Relaxed structures: Be4TeO7

One point defect at a time was put into Be4TeO7: Be vacancy; O vacancy (4-fold site). The perfect cell has 48 atoms. Its lattice was held, and the atoms relaxed.

A neutral Be vacancy in Be4TeO7 (F-43m), 48-atom cell, spin-polarized, relaxed in PBE (VASP):
{"group": "R3m", "cell": {"a": 10.832, "c": 13.266}, "sites": [["Be", "9b", 0.0004, 0.5002, 0.6272], ["Be", "9b", 0.0815, 0.1629, 0.7881], ["Be", "9b", 0.1703, 0.0852, 0.4598], ["Be", "18c", 0.003, 0.2503, 0.1236], ["O", "3a", 0, 0, 0.7621], ["O", "9b", 0.0007, 0.5003, 0.7495], ["O", "9b", 0.0819, 0.1639, 0.4196], ["O", "9b", 0.0854, 0.1708, 0.9152], ["O", "9b", 0.1688, 0.0844, 0.0838], ["O", "9b", 0.1719, 0.0859, 0.5814], ["O", "18c", 0.0031, 0.2527, 0.7511], ["O", "18c", 0.0884, 0.4173, 0.915], ["Te", "3a", 0, 0, 0.998], ["Te", "9b", 0.0003, 0.5001, 0.0001]]}

A neutral O vacancy (4-fold site) in Be4TeO7 (F-43m), 48-atom cell, relaxed in PBE (VASP):
{"group": "P-43m", "cell": {"a": 7.659}, "sites": [["Be", "4e", 0.1206, 0.1206, 0.1206], ["Be", "12i", 0.1229, 0.3766, 0.3766], ["O", "3c", 0, 0.5, 0.5], ["O", "12i", 0.005, 0.2482, 0.2482], ["O", "12i", 0.2495, 0.2495, 0.4957], ["Te", "4e", 0.2497, 0.2497, 0.7503]]}
